Relaxed structures: Pt2Pd3

Films of Pt2Pd3 with (100) faces were cut to different thicknesses. Each has the bulk's composition, and bare surfaces. Indices refer to the conventional cell of the ordered crystal (C2/m). On the cubic axes of the simpler crystal in which Pd and Pt aren't told apart, (100) is of the type {211}. The in-plane lattice was held at the bulk's, and all atoms relaxed.

The (100) surface of Pt2Pd3 (C2/m), 4.0 Å film, relaxed in PBE (VASP):
5
Lattice="6.8522 0 0 0 2.789 0 0 0 16.1843" pbc="T T F"
Pd 3.21 1.394 6.564
Pt 0.991 0 7.316
Pd 5.701 1.394 8.092
Pt 3.559 0 8.868
Pd 1.34 1.394 9.62

The (100) surface of Pt2Pd3 (C2/m), 8.1 Å film, relaxed in PBE (VASP):
10
Lattice="6.8522 0 0 0 2.789 0 0 0 20.2094" pbc="T T F"
Pd 3.22 1.394 6.604
Pt 1.012 0 7.35
Pd 5.645 1.394 7.957
Pt 3.399 0 8.931
Pd 1.104 1.394 9.755
Pd 5.72 0 10.455
Pt 3.425 1.394 11.278
Pd 1.18 0 12.253
Pt 5.813 1.394 12.86
Pd 3.605 0 13.606

The (100) surface of Pt2Pd3 (C2/m), 12.1 Å film, relaxed in PBE (VASP):
15
Lattice="6.8522 0 0 0 2.789 0 0 0 24.2344" pbc="T T F"
Pd 3.225 1.394 6.626
Pt 1.009 0 7.334
Pd 5.65 1.394 7.97
Pt 3.419 0 8.954
Pd 1.098 1.394 9.719
Pd 5.695 0 10.501
Pt 3.404 1.394 11.32
Pd 1.123 0 12.117
Pt 5.695 1.394 12.915
Pd 3.404 0 13.733
Pd 1.148 1.394 14.515
Pt 5.68 0 15.281
Pd 3.449 1.394 16.264
Pt 1.238 0 16.901
Pd 5.874 1.394 17.609
